Relaxed structures: Na2Pt

In strained Na2Pt, one Pt atom in 8 was replaced by Co, Ag or Au. All runs used one cell of 24 atoms, in which the atoms and the lattice normal to the strained plane relaxed.

Na2Pt (Cmcm), under +1.5% of biaxial strain in the (10-10) plane, relaxed in PBE (Quantum ESPRESSO) (doubtful):
{"group": "Cmcm", "cell": {"a": 5.014, "b": 8.525, "c": 6.226}, "sites": [["Na", "4a", 0, 0, 0], ["Na", "4c", 0, 0.3339, 0.75], ["Pt", "4c", 0, 0.3311, 0.25]]}

Co substituting for Pt in Na2Pt (Cmcm), under +1.5% of biaxial strain in the (10-10) plane, 1 in 8, spin-polarized, relaxed in PBE (Quantum ESPRESSO) (doubtful):
{"group": "Fmm2", "cell": {"a": 10.028, "b": 12.452, "c": 17.16}, "sites": [["Co", "4a", 0, 0, 0.7905], ["Na", "4a", 0, 0, 0.4572], ["Na", "4a", 0, 0, 0.9603], ["Na", "8b", 0.25, 0.25, 0.0433], ["Na", "8c", 0, 0.125, 0.1249], ["Na", "8c", 0, 0.1267, 0.6182], ["Na", "8c", 0, 0.2412, 0.2913], ["Na", "8d", 0.2467, 0, 0.2065], ["Na", "16e", 0.2404, 0.1271, 0.3786], ["Pt", "4a", 0, 0, 0.2903], ["Pt", "8b", 0.25, 0.25, 0.2118], ["Pt", "8c", 0, 0.2414, 0.9578], ["Pt", "8d", 0.2484, 0, 0.5398]]}

Ag substituting for Pt in Na2Pt (Cmcm), under +1.5% of biaxial strain in the (10-10) plane, 1 in 8, relaxed in PBE (Quantum ESPRESSO) (doubtful):
{"group": "Fmm2", "cell": {"a": 10.028, "b": 12.452, "c": 17.197}, "sites": [["Ag", "4a", 0, 0, 0.7904], ["Na", "4a", 0, 0, 0.4574], ["Na", "4a", 0, 0, 0.9621], ["Na", "8b", 0.25, 0.25, 0.0432], ["Na", "8c", 0, 0.1254, 0.125], ["Na", "8c", 0, 0.1276, 0.6171], ["Na", "8c", 0, 0.2421, 0.2912], ["Na", "8d", 0.2442, 0, 0.2059], ["Na", "16e", 0.2392, 0.1277, 0.3789], ["Pt", "4a", 0, 0, 0.2911], ["Pt", "8b", 0.25, 0.25, 0.2111], ["Pt", "8c", 0, 0.2426, 0.9582], ["Pt", "8d", 0.2479, 0, 0.5399]]}

Au substituting for Pt in Na2Pt (Cmcm), under +1.5% of biaxial strain in the (10-10) plane, 1 in 8, relaxed in PBE (Quantum ESPRESSO) (doubtful):
{"group": "Fmm2", "cell": {"a": 10.028, "b": 12.452, "c": 17.131}, "sites": [["Au", "4a", 0, 0, 0.7891], ["Na", "4a", 0, 0, 0.4575], ["Na", "4a", 0, 0, 0.9603], ["Na", "8b", 0.25, 0.25, 0.0431], ["Na", "8c", 0, 0.1251, 0.125], ["Na", "8c", 0, 0.127, 0.6193], ["Na", "8c", 0, 0.2445, 0.2917], ["Na", "8d", 0.2453, 0, 0.2064], ["Na", "16e", 0.2416, 0.1271, 0.3779], ["Pt", "4a", 0, 0, 0.2908], ["Pt", "8b", 0.25, 0.25, 0.211], ["Pt", "8c", 0, 0.2446, 0.9591], ["Pt", "8d", 0.2484, 0, 0.5398]]}
